Relaxed structures: Co2CSe

In Co2CSe, every Se atom was replaced by S or Te. Each began in the structure of Co2CSe, and the atoms and the lattice relaxed within its symmetry.

Co2CS (Pmn21), held on the lattice of Co2CSe, relaxed in PBE (VASP):
{"group": "Pmn2_1", "cell": {"a": 2.781, "b": 6.484, "c": 5.339}, "sites": [["C", "2a", 0, 0.5745, 0.1063], ["Co", "2a", 0, 0.2134, 0.6548], ["Co", "2a", 0, 0.5885, 0.7572], ["S", "2a", 0, 0.8808, 0.4817]]}
